Pt7LiCu4 (Pmm2)

Pt7LiCu4 was modelled from Ni7Cu5 (Pmm2) by replacing 20% of the Cu by Li in an ordered pattern, then replacing Ni by Pt.

Our DFT code relaxed the cell in PBEsol, with our DFT code's soft PAW datasets, plane waves to 420 eV, Gaussian smearing of 0.1 eV. That geometry also served for the hybrid HSE06 (our DFT code) and r2SCAN (VASP). A copy was also relaxed with the machine-learned potential SevenNet-0.

Computing times, on virtual CPUs of a shared AMD EPYC server
Method | k-points | One run
PBEsol (our DFT code) | 13×4×5 | 2.5 min on 1 CPU
r2SCAN (VASP) | 13×4×5 | not given
HSE06 (our DFT code) | 12×4×5 | 3.9 min on 8 CPUs
SevenNet-0 | n/a | under 1 s on 1 CPU
One run is the wall time to compute the 12-atom cell from scratch, at fixed geometry with those k-points, plus any analysis of its bands, orbitals and charges, which differs between methods.

HSE06 tends to make a metal's bands too wide and its moments too large, so a GGA is often nearer to measurement. The density of states is a broadened average over interpolated bands, and can be 20% or more from the value at the Fermi level itself.

The crystal is orthorhombic (Pmm2). Its primitive cell in POSCAR format:
Pt7LiCu4
1.0
2.7189 0 0
0 8.1146 0
0 0 7.4347
Pt Li Cu
7 1 4
Direct
0 0 0.9795
0 0 0.4982
0.5 0.5 0.7591
0 0.3353 0.4959
0 0.6647 0.4959
0.5 0.18 0.2328
0.5 0.82 0.2328
0.5 0.5 0.2388
0 0.3304 0.9854
0 0.6696 0.9854
0.5 0.1664 0.7438
0.5 0.8336 0.7438

Property | Method and value
Formation energy (eV/atom) | PBEsol gives −0.177, SevenNet-0 gives −0.173
Volume per atom (Å³) | PBEsol gives 13.67, SevenNet-0 gives 14.35
Bulk modulus (GPa) | SevenNet-0 gives 162
Density of states within 0.4 eV of E_F (states/eV per atom) | PBEsol gives 0.72, HSE06 gives 0.46, r2SCAN gives 0.66

It has no band gap in PBEsol, and the states at the Fermi level are mainly Pt d. It has none in HSE06 either.

At 0 K, SevenNet-0 finds no imaginary vibration in a supercell of 48 atoms.